Relaxed structures: Rb2GeAs2

In Rb2GeAs2, a fraction x of the Rb atoms was replaced by K. Every composition used one cell of 10 atoms with 4 of these sites, and the atoms and the lattice relaxed.

KRb3Ge2As4 (Cm), relaxed in PBEsol:
{"group": "Cm", "cell": {"a": 15.415, "b": 6.57, "c": 7.178, "beta": 117.47}, "sites": [["As", "2a", 0.0982, 0, 0.2709], ["As", "2a", 0.1043, 0.5, 0.9401], ["As", "2a", 0.3972, 0, 0.0614], ["As", "2a", 0.3986, 0.5, 0.7319], ["Ge", "4b", 0.0001, 0.2502, 0.0004], ["K", "2a", 0.3588, 0.5, 0.1863], ["Rb", "2a", 0.1427, 0.5, 0.4781], ["Rb", "2a", 0.143, 0, 0.8101], ["Rb", "2a", 0.357, 0, 0.5204]]}

KRb3Ge2As4 (Cm), relaxed in r2SCAN:
{"group": "Cm", "cell": {"a": 15.578, "b": 6.599, "c": 7.264, "beta": 117.5}, "sites": [["As", "2a", 0.0959, 0, 0.2679], ["As", "2a", 0.1023, 0.5, 0.9394], ["As", "2a", 0.3993, 0, 0.0636], ["As", "2a", 0.4008, 0.5, 0.7344], ["Ge", "4b", 0.5, 0.2498, 0.0005], ["K", "2a", 0.3583, 0.5, 0.1844], ["Rb", "2a", 0.1435, 0.5, 0.4795], ["Rb", "2a", 0.1438, 0, 0.8102], ["Rb", "2a", 0.3562, 0, 0.5195]]}

KRbGeAs2 (Ima2), relaxed in PBEsol:
{"group": "Ima2", "cell": {"a": 6.565, "b": 13.548, "c": 7.109}, "sites": [["As", "4b", 0.25, 0.1049, 0.0839], ["As", "4b", 0.25, 0.6001, 0.9215], ["Ge", "4a", 0, 0, 0.2503], ["K", "4b", 0.25, 0.1414, 0.58], ["Rb", "4b", 0.25, 0.6434, 0.4142]]}

KRbGeAs2 (Ima2), relaxed in r2SCAN:
{"group": "Ima2", "cell": {"a": 6.591, "b": 13.676, "c": 7.191}, "sites": [["As", "4b", 0.25, 0.1029, 0.0847], ["As", "4b", 0.25, 0.5978, 0.9217], ["Ge", "4a", 0, 0, 0.2507], ["K", "4b", 0.25, 0.142, 0.579], ["Rb", "4b", 0.25, 0.6443, 0.4139]]}

K3RbGe2As4 (Cm), relaxed in PBEsol:
{"group": "Cm", "cell": {"a": 15.123, "b": 6.556, "c": 7.036, "beta": 117.49}, "sites": [["As", "2a", 0.1025, 0, 0.2756], ["As", "2a", 0.1044, 0.5, 0.936], ["As", "2a", 0.3925, 0, 0.0567], ["As", "2a", 0.3992, 0.5, 0.7252], ["Ge", "4b", 0.4999, 0.2498, 0.9998], ["K", "2a", 0.1414, 0, 0.8108], ["K", "2a", 0.3584, 0, 0.5241], ["K", "2a", 0.3585, 0.5, 0.1905], ["Rb", "2a", 0.1433, 0.5, 0.4814]]}

K2GeAs2 (Ibam), relaxed in HSE06:
{"group": "Ibam", "cell": {"a": 7.064, "b": 13.398, "c": 6.594}, "sites": [["As", "8j", 0.1706, 0.1023, 0.5], ["Ge", "4a", 0, 0, 0.25], ["K", "8j", 0.1652, 0.3575, 0.5]]}
